Crystal record: La2Y2AlGa3 (P-4m2)

La2Y2AlGa3 was modelled from LaYAl2 (P4/mmm) by relaxing it anew from a structure of space group Fm-3m, then replacing 75% of the Al by Ga in an ordered pattern.

Method
Structure relaxed by r2SCAN in the program VASP. Also run on that structure: the hybrid HSE06 (VASP). Relaxed separately: PBEsol (VASP) and the machine-learned potential PET-OMAD-S.

Computing times, on virtual CPUs of a shared Intel Xeon server
Method | k-points | One run
r2SCAN (VASP) | 7×7×5 | 3.3 min on 2 CPUs
PBEsol (VASP) | 7×7×5 | 3 min on 1 CPU
revTPSS (VASP) | 7×7×5 | 50 min on 1 CPU
MGGAC (VASP) | 7×7×5 | 7.3 min on 1 CPU
HSE06 (VASP) | 6×6×4 | 14 min on 16 CPUs
PET-OMAD-S | n/a | under 1 s on 1 CPU
One run is the wall time to compute the 8-atom cell from scratch, at fixed geometry with those k-points, plus any analysis of its bands, orbitals and charges, which differs between methods. HSE06 (VASP) takes its exact exchange from every second k-point along each axis.

HSE06 tends to make a metal's bands too wide and its moments too large, so a GGA is often nearer to measurement. The density of states is a broadened average over interpolated bands, and can be 20% or more from the value at the Fermi level itself.

Structure
The crystal is tetragonal (P-4m2). Its primitive cell in POSCAR format:
La2Y2AlGa3
1.0
3.6759 -3.6759 0
3.6759 3.6759 0
0 0 7.3793
Ga Al Y La
3 1 2 2
Direct
0 0.5 0.25
0.5 0 0.75
0 0.5 0.75
0.5 0 0.25
0 0 0.5032
0.5 0.5 0.9968
0 0 0.9993
0.5 0.5 0.5007

Properties
Method | Formation energy (eV/atom) | Volume per atom (Å³) | Bulk modulus (GPa) | Density of states within 0.4 eV of E_F (states/eV per atom)
r2SCAN | −0.586 | 24.93 | n/a | 0.45
HSE06 | n/a | n/a | n/a | 0.33
PBEsol | −0.542 | 23.95 | n/a | 0.52
PET-OMAD-S | −0.538 | 23.85 | 61 | n/a

It has no band gap in r2SCAN. It has none in HSE06 either. r2SCAN in the program GPAW has no result, as it didn't converge within the allowed steps.

Stability
At 0 K, PET-OMAD-S finds no imaginary vibration in a supercell of 64 atoms. Its r2SCAN energy of mixing from LaYAl2 and LaYGa2 in the Fm-3m structure is +6 meV/atom.